Relaxed structures: TiIrO4

Films of TiIrO4 with (010) faces were cut to different thicknesses. Each has the bulk's composition, and bare surfaces. Indices refer to the conventional cell of the ordered crystal (Cmmm). On the tetragonal axes of the simpler crystal in which Ti and Ir aren't told apart, (010) is of the type {110}. The in-plane lattice was held at the bulk's, and all atoms relaxed.

The (010) surface of TiIrO4 (Cmmm), 6.4 Å film, relaxed in PBEsol:
12
Lattice="3.0572 0 0 0 6.405 0 0 0 18.7158" pbc="T T F"
O 0 0 6.415
Ir 1.529 0 7.586
O 1.529 1.997 7.642
O 1.529 4.408 7.642
Ti 0 3.202 7.966
O 0 0 8.944
O 0 3.202 9.772
Ti 0 0 10.75
O 1.529 1.205 11.074
Ir 1.529 3.202 11.13
O 1.529 5.2 11.074
O 0 3.202 12.3

The (010) surface of TiIrO4 (Cmmm), 6.4 Å film, relaxed in r2SCAN:
12
Lattice="3.0646 0 0 0 6.4271 0 0 0 18.7158" pbc="T T F"
O 0 0 6.404
Ir 1.532 0 7.578
O 1.532 2.007 7.638
O 1.532 4.42 7.638
Ti 0 3.214 7.964
O 0 0 8.952
O 0 3.214 9.764
Ti 0 0 10.752
O 1.532 1.207 11.077
Ir 1.532 3.214 11.138
O 1.532 5.221 11.077
O 0 3.214 12.311

The (010) surface of TiIrO4 (Cmmm), 9.7 Å film, relaxed in PBEsol:
18
Lattice="3.0572 0 0 0 6.405 0 0 0 21.9364" pbc="T T F"
O 0 0 6.504
O 1.529 1.999 7.628
O 1.529 4.406 7.628
Ir 1.529 0 7.672
Ti 0 3.202 7.891
O 0 0 8.952
O 0 3.202 9.704
Ti 0 0 10.968
O 1.529 1.224 10.968
Ir 1.529 3.202 10.968
O 1.529 5.181 10.968
O 0 3.202 12.233
O 0 0 12.984
Ti 0 3.202 14.045
Ir 1.529 0 14.264
O 1.529 1.999 14.308
O 1.529 4.406 14.308
O 0 0 15.433

The (010) surface of TiIrO4 (Cmmm), 9.7 Å film, relaxed in r2SCAN:
18
Lattice="3.0646 0 0 0 6.4271 0 0 0 21.9364" pbc="T T F"
O 0 0 6.49
O 1.532 2.009 7.619
O 1.532 4.419 7.619
Ir 1.532 0 7.661
Ti 0 3.214 7.884
O 0 0 8.948
O 0 3.214 9.689
Ti 0 0 10.968
O 1.532 1.223 10.968
Ir 1.532 3.214 10.968
O 1.532 5.204 10.968
O 0 3.214 12.247
O 0 0 12.988
Ti 0 3.214 14.052
Ir 1.532 0 14.275
O 1.532 2.009 14.318
O 1.532 4.419 14.318
O 0 0 15.447

The (010) surface of TiIrO4 (Cmmm), 12.9 Å film, relaxed in PBEsol:
24
Lattice="3.0572 0 0 0 6.405 0 0 0 25.157" pbc="T T F"
O 0 0 6.474
Ir 1.529 0 7.639
O 1.529 2 7.631
O 1.529 4.405 7.631
Ti 0 3.202 7.925
O 0 0 8.919
O 0 3.202 9.732
Ti 0 0 10.903
O 1.529 1.233 10.943
O 1.529 5.172 10.943
Ir 1.529 3.202 11.032
O 0 3.202 12.267
O 0 0 12.89
Ir 1.529 0 14.125
O 1.529 1.969 14.214
O 1.529 4.436 14.214
Ti 0 3.202 14.254
O 0 0 15.425
O 0 3.202 16.238
Ti 0 0 17.232
O 1.529 1.202 17.526
Ir 1.529 3.202 17.518
O 1.529 5.203 17.526
O 0 3.202 18.683

The (010) surface of TiIrO4 (Cmmm), 12.9 Å film, relaxed in r2SCAN:
24
Lattice="3.0646 0 0 0 6.4271 0 0 0 25.157" pbc="T T F"
O 0 0 6.454
Ir 1.532 0 7.622
O 1.532 2.01 7.618
O 1.532 4.418 7.618
Ti 0 3.214 7.914
O 0 0 8.909
O 0 3.214 9.713
Ti 0 0 10.896
O 1.532 1.234 10.935
O 1.532 5.193 10.935
Ir 1.532 3.214 11.029
O 0 3.214 12.273
O 0 0 12.884
Ir 1.532 0 14.128
O 1.532 1.98 14.222
O 1.532 4.447 14.222
Ti 0 3.214 14.261
O 0 0 15.444
O 0 3.214 16.248
Ti 0 0 17.244
O 1.532 1.204 17.539
Ir 1.532 3.214 17.535
O 1.532 5.223 17.539
O 0 3.214 18.703
